Relaxed structures: Cd2TiSe2S2

In Cd2TiSe2S2, every Cd atom was replaced by Zn, Hg or Pb. Each began in the structure of Cd2TiSe2S2, and the atoms and the lattice relaxed within its symmetry.

Cd2TiSe2S2 (Fmm2), relaxed in HSE06:
{"group": "Fmm2", "cell": {"a": 8.374, "b": 8.61, "c": 10.818}, "sites": [["Cd", "8b", 0.25, 0.25, 0.2538], ["S", "8c", 0, 0.2245, 0.888], ["Se", "8d", 0.2445, 0, 0.1105], ["Ti", "4a", 0, 0, 0.9955]]}

Cd2TiSe2S2 (Fmm2), relaxed in HISS:
{"group": "Fmm2", "cell": {"a": 8.342, "b": 8.575, "c": 10.731}, "sites": [["Cd", "8b", 0.25, 0.25, 0.2539], ["S", "8c", 0, 0.2247, 0.8878], ["Se", "8d", 0.2445, 0, 0.1106], ["Ti", "4a", 0, 0, 0.9954]]}

Zn2TiSe2S2 (Fmm2), relaxed in PBEsol:
{"group": "Fmm2", "cell": {"a": 7.626, "b": 7.837, "c": 10.59}, "sites": [["S", "8c", 0, 0.246, 0.8807], ["Se", "8d", 0.2383, 0, 0.6174], ["Ti", "4a", 0, 0, 0.9938], ["Zn", "8b", 0.25, 0.25, 0.255]]}

Zn2TiSe2S2 (Fmm2), relaxed in HSE06:
{"group": "Fmm2", "cell": {"a": 7.804, "b": 8.028, "c": 10.677}, "sites": [["S", "8c", 0, 0.2374, 0.8793], ["Se", "8d", 0.2464, 0, 0.6191], ["Ti", "4a", 0, 0, 0.9941], ["Zn", "8b", 0.25, 0.25, 0.2546]]}

Zn2TiSe2S2 (Fmm2), relaxed in HISS:
{"group": "Fmm2", "cell": {"a": 7.754, "b": 7.984, "c": 10.612}, "sites": [["S", "8c", 0, 0.2379, 0.8791], ["Se", "8d", 0.2459, 0, 0.6193], ["Ti", "4a", 0, 0, 0.994], ["Zn", "8b", 0.25, 0.25, 0.2546]]}

Hg2TiSe2S2 (Fmm2), relaxed in PBEsol:
{"group": "Fmm2", "cell": {"a": 8.093, "b": 8.412, "c": 10.784}, "sites": [["Hg", "8b", 0.25, 0.25, 0.2513], ["S", "8c", 0, 0.2338, 0.895], ["Se", "8d", 0.2386, 0, 0.6047], ["Ti", "4a", 0, 0, 0.9978]]}

Hg2TiSe2S2 (Fmm2), relaxed in HSE06:
{"group": "Fmm2", "cell": {"a": 8.308, "b": 8.598, "c": 10.867}, "sites": [["Hg", "8b", 0.25, 0.25, 0.2516], ["S", "8c", 0, 0.2259, 0.8913], ["Se", "8d", 0.25, 0, 0.1089], ["Ti", "4a", 0, 0, 0.9964]]}

Hg2TiSe2S2 (Fmm2), relaxed in HISS:
{"group": "Fmm2", "cell": {"a": 8.265, "b": 8.55, "c": 10.772}, "sites": [["Hg", "8b", 0.25, 0.25, 0.2519], ["S", "8c", 0, 0.2266, 0.891], ["Se", "8d", 0.2498, 0, 0.609], ["Ti", "4a", 0, 0, 0.9962]]}

Pb2TiSe2S2 (Fmm2), relaxed in PBEsol:
{"group": "Fmm2", "cell": {"a": 8.727, "b": 11.201, "c": 8.389}, "sites": [["Pb", "8b", 0.25, 0.25, 0.1455], ["S", "8d", 0.202, 0, 0.1817], ["Se", "8c", 0, 0.205, 0.9117], ["Ti", "4a", 0, 0, 0.0221]]}

Pb2TiSe2S2 (Fmm2), relaxed in HSE06:
{"group": "Fmm2", "cell": {"a": 8.841, "b": 11.309, "c": 8.637}, "sites": [["Pb", "8b", 0.25, 0.25, 0.1411], ["S", "8d", 0.2003, 0, 0.1789], ["Se", "8c", 0, 0.2024, 0.9164], ["Ti", "4a", 0, 0, 0.0271]]}

Pb2TiSe2S2 (Fmm2), relaxed in HISS:
{"group": "Fmm2", "cell": {"a": 8.78, "b": 11.308, "c": 8.569}, "sites": [["Pb", "8b", 0.25, 0.25, 0.145], ["S", "8d", 0.2012, 0, 0.1764], ["Se", "8c", 0, 0.2027, 0.9162], ["Ti", "4a", 0, 0, 0.0248]]}

Pb2TiSe2S2 (Fmm2), held on the lattice of Cd2TiSe2S2, relaxed in r2SCAN:
{"group": "Fmm2", "cell": {"a": 8.304, "b": 8.538, "c": 10.853}, "sites": [["Pb", "8b", 0.25, 0.25, 0.2533], ["S", "8c", 0, 0.239, 0.9135], ["Se", "8d", 0.2344, 0, 0.5837], ["Ti", "4a", 0, 0, 0.9991]]}

Pb2TiSe2S2 (Fmm2), held on the lattice of Cd2TiSe2S2, relaxed in PBEsol:
{"group": "Fmm2", "cell": {"a": 8.142, "b": 8.396, "c": 10.763}, "sites": [["Pb", "8b", 0.25, 0.25, 0.253], ["S", "8c", 0, 0.2465, 0.9174], ["Se", "8d", 0.2274, 0, 0.5803], ["Ti", "4a", 0, 0, 0.9986]]}

Pb2TiSe2S2 (Fmm2), held on the lattice of Cd2TiSe2S2, relaxed in HSE06:
{"group": "Fmm2", "cell": {"a": 8.375, "b": 8.612, "c": 10.815}, "sites": [["Pb", "8b", 0.25, 0.25, 0.2533], ["S", "8c", 0, 0.2348, 0.9127], ["Se", "8d", 0.2379, 0, 0.5844], ["Ti", "4a", 0, 0, 0.9991]]}

Pb2TiSe2S2 (Fmm2), held on the lattice of Cd2TiSe2S2, relaxed in HISS:
{"group": "Fmm2", "cell": {"a": 8.342, "b": 8.576, "c": 10.726}, "sites": [["Pb", "8b", 0.25, 0.25, 0.2534], ["S", "8c", 0, 0.2351, 0.9133], ["Se", "8d", 0.2374, 0, 0.5837], ["Ti", "4a", 0, 0, 0.9991]]}
